Relaxed structures: Ni2TlSe2

In Ni2TlSe2, one Se atom in 10 was replaced by S, Cl or Br. All runs used one cell of 25 atoms, in which the atoms and the lattice relaxed.

Ni2TlSe2 (I4/mmm), relaxed in revTPSS (VASP):
{"group": "I4/mmm", "cell": {"a": 3.78, "c": 13.425}, "sites": [["Ni", "4d", 0, 0.5, 0.25], ["Se", "4e", 0, 0, 0.3541], ["Tl", "2a", 0, 0, 0]]}

S substituting for Se in Ni2TlSe2 (I4/mmm), 1 in 10, relaxed in PBEsol (VASP):
{"group": "I4", "cell": {"a": 8.491, "c": 13.11}, "sites": [["Ni", "4b", 0, 0.5, 0.0479], ["Ni", "8c", 0.0981, 0.1957, 0.0558], ["Ni", "8c", 0.102, 0.1997, 0.5491], ["S", "2a", 0, 0, 0.1437], ["Se", "2a", 0, 0, 0.4456], ["Se", "8c", 0.0974, 0.6999, 0.6541], ["Se", "8c", 0.0989, 0.703, 0.9473], ["Tl", "2a", 0, 0, 0.7986], ["Tl", "8c", 0.0983, 0.7048, 0.2979]]}

S substituting for Se in Ni2TlSe2 (I4/mmm), 1 in 10, relaxed in revTPSS (VASP):
{"group": "I4", "cell": {"a": 8.435, "c": 13.363}, "sites": [["Ni", "4b", 0, 0.5, 0.0463], ["Ni", "8c", 0.0979, 0.1957, 0.0575], ["Ni", "8c", 0.1037, 0.1997, 0.548], ["S", "2a", 0, 0, 0.1485], ["Se", "2a", 0, 0, 0.4449], ["Se", "8c", 0.0952, 0.7001, 0.6541], ["Se", "8c", 0.0981, 0.7055, 0.9467], ["Tl", "2a", 0, 0, 0.7972], ["Tl", "8c", 0.0981, 0.7043, 0.298]]}

Cl substituting for Se in Ni2TlSe2 (I4/mmm), 1 in 10, relaxed in PBEsol (VASP):
{"group": "I4", "cell": {"a": 8.704, "c": 13.028}, "sites": [["Cl", "2a", 0, 0, 0.1716], ["Ni", "4b", 0, 0.5, 0.0711], ["Ni", "8c", 0.0888, 0.1996, 0.5592], ["Ni", "8c", 0.14, 0.272, 0.0069], ["Se", "2a", 0, 0, 0.4557], ["Se", "8c", 0.1015, 0.6836, 0.9517], ["Se", "8c", 0.108, 0.7045, 0.6603], ["Tl", "2a", 0, 0, 0.8412], ["Tl", "8c", 0.0919, 0.7116, 0.2941]]}

Br substituting for Se in Ni2TlSe2 (I4/mmm), 1 in 10, relaxed in PBEsol (VASP):
{"group": "I4", "cell": {"a": 8.72, "c": 12.992}, "sites": [["Br", "2a", 0, 0, 0.5554], ["Ni", "4b", 0, 0.5, 0.4704], ["Ni", "8c", 0.0904, 0.1989, 0.9596], ["Ni", "8c", 0.1378, 0.2693, 0.4084], ["Se", "2a", 0, 0, 0.8554], ["Se", "8c", 0.1024, 0.683, 0.3514], ["Se", "8c", 0.1061, 0.7043, 0.0604], ["Tl", "2a", 0, 0, 0.2419], ["Tl", "8c", 0.0942, 0.7091, 0.6968]]}
